Relaxed structures: TiTaCo2Si2

A uniaxial stress strained TiTaCo2Si2 along [001]. Positive strain is tensile. Indices refer to the conventional cell of the ordered crystal (Pmn21). The atoms and the rest of the lattice relaxed, so that the only stress is the imposed one.

TiTaCo2Si2 (Pmn21), +0.5% uniaxial strain along [001], relaxed in PBEsol (VASP):
{"group": "Pmn2_1", "cell": {"a": 3.632, "b": 6.106, "c": 6.932}, "sites": [["Co", "2a", 0, 0.3927, 0.9364], ["Co", "2a", 0, 0.8953, 0.5634], ["Si", "2a", 0, 0.0203, 0.8828], ["Si", "2a", 0, 0.5281, 0.6167], ["Ta", "2a", 0, 0.7673, 0.1837], ["Ti", "2a", 0, 0.2708, 0.317]]}

TiTaCo2Si2 (Pmn21), +1% uniaxial strain along [001], relaxed in PBEsol (VASP):
{"group": "Pmn2_1", "cell": {"a": 3.625, "b": 6.1, "c": 6.966}, "sites": [["Co", "2a", 0, 0.3931, 0.9361], ["Co", "2a", 0, 0.8957, 0.5636], ["Si", "2a", 0, 0.0202, 0.8827], ["Si", "2a", 0, 0.5281, 0.6168], ["Ta", "2a", 0, 0.7681, 0.1834], ["Ti", "2a", 0, 0.2716, 0.3174]]}

TiTaCo2Si2 (Pmn21), +1.5% uniaxial strain along [001], relaxed in PBEsol (VASP):
{"group": "Pmn2_1", "cell": {"a": 3.617, "b": 6.096, "c": 7.001}, "sites": [["Co", "2a", 0, 0.3934, 0.9358], ["Co", "2a", 0, 0.896, 0.5638], ["Si", "2a", 0, 0.0202, 0.8825], ["Si", "2a", 0, 0.5282, 0.617], ["Ta", "2a", 0, 0.7688, 0.183], ["Ti", "2a", 0, 0.2724, 0.318]]}

TiTaCo2Si2 (Pmn21), +1.5% uniaxial strain along [001], other dimensions held, relaxed in PBEsol (VASP):
{"group": "Pmn2_1", "cell": {"a": 3.64, "b": 6.112, "c": 7.001}, "sites": [["Co", "2a", 0, 0.3931, 0.9361], ["Co", "2a", 0, 0.8957, 0.5636], ["Si", "2a", 0, 0.0203, 0.8828], ["Si", "2a", 0, 0.528, 0.6167], ["Ta", "2a", 0, 0.7683, 0.1836], ["Ti", "2a", 0, 0.2718, 0.3173]]}
